In6SbBi5 (Pmm2)

The starting structure is that of InBi (P4/nmm), with 1/6 of the Bi replaced by Sb in one ordered arrangement.

We optimised the atoms and lattice with plane-wave PBE in VASP, keeping the symmetry.

Computing times, on virtual CPUs of a shared server
Method | k-points | One run
PBE (VASP) | 6×2×6 | 3.2 min on 8 CPUs
One run is the wall time to compute the 12-atom cell from scratch, at fixed geometry with those k-points, plus any analysis of its bands, orbitals and charges, which differs between methods.

The density of states is a broadened average over interpolated bands, and can be 20% or more from the value at the Fermi level itself.

The crystal is orthorhombic (Pmm2). Its primitive cell in fractional coordinates:
a, b, c = 4.978, 14.925, 4.986 Å; α, β, γ = 90°, 90°, 90°
In 0.5 0.1652 0.0012
In 0 0 0.0054
In 0.5 0.5 0.0019
In 0 0.3326 0.0001
In 0.5 0.8348 0.0012
In 0 0.6674 0.0001
Sb 0.5 0 0.3695
Bi 0 0.1651 0.6145
Bi 0.5 0.3323 0.3896
Bi 0 0.5 0.6123
Bi 0.5 0.6677 0.3896
Bi 0 0.8349 0.6145

Property | PBE
Formation energy (eV/atom) | −0.008
Volume per atom (Å³) | 30.87
Density of states within 0.4 eV of E_F (states/eV per atom) | 0.30

It has no band gap in PBE. With 8×3×8 k-points in place of 6×2×6, PBE gives a density of states within 0.4 eV of E_F of 0.36 states/eV per atom. The machine-learned potential PET-MAD-S 1.6 has no result, as it relaxes the parent to another structure.